Computed properties of RhCoPt2 (P-6m2)

This crystal was modelled from RhCoCu2 (P-6m2; itself made from Rh by substitution) by replacing Cu by Pt.

PBE: plane-wave DFT (VASP), gave the structure
SevenNet-0: machine-learned potential, relaxed for itself

Computing times, on virtual CPUs of a shared server
Method | k-points | One run
PBE (VASP) | 16×16×4 | 2.9 min on 2 CPUs
r2SCAN (VASP) | 16×16×4 | 24 min on 2 CPUs
SevenNet-0 | n/a | under 1 s on 1 CPU
One run is the wall time to compute the 4-atom cell from scratch, at fixed geometry with those k-points, plus any analysis of its bands, orbitals and charges, which differs between methods.

The plasma energy is the unscreened one, from the bands' slopes on the Fermi surface, which was sampled on a fine grid of its own, and not on the k-mesh. It is not the plasmon's energy, which is shifted by transitions between bands. Among metals that have been measured, Drude fits to optical data mostly come within 10% of such values for simple and noble metals. They are up to about 40% lower for transition metals and their compounds, and lower still for strongly correlated ones. The mean over directions is a root mean square. Spin-orbit coupling can matter with Pt: in tests on metals with 5d elements, it lowered the plasma energy by 5% typically and 17% at most. Bulk RhCoPt2 was computed with parallel spins. At its relaxed geometry under PBE, the lower of two antiparallel starts ends about 15 meV per magnetic atom higher, and no other order was tried.

{"space_group": "P-6m2 (No. 187)", "abc_angstrom": [2.737, 2.737, 8.827], "angles": [90, 90, 120], "sites": [["Co", "1f", 0.6667, 0.3333, 0.5], ["Pt", "2h", 0.3333, 0.6667, 0.2627], ["Rh", "1e", 0.6667, 0.3333, 0]]}

Property | Method and value
Formation energy (eV/atom) | PBE gives 0.005, SevenNet-0 gives −0.004
Spin moment per atom (μB) | PBE gives 0.79
Volume per atom (Å³) | PBE gives 14.32, SevenNet-0 gives 14.28
Drude plasma energy (mean over directions), in eV | PBE gives 6.07

It has no band gap in PBE, and the states at the Fermi level are mainly Pt d, Rh d and Co d. r2SCAN in the program VASP disagrees on the spin moment per atom, giving 1.06 μB.

At 0 K, SevenNet-0 finds no imaginary vibration in a supercell of 64 atoms.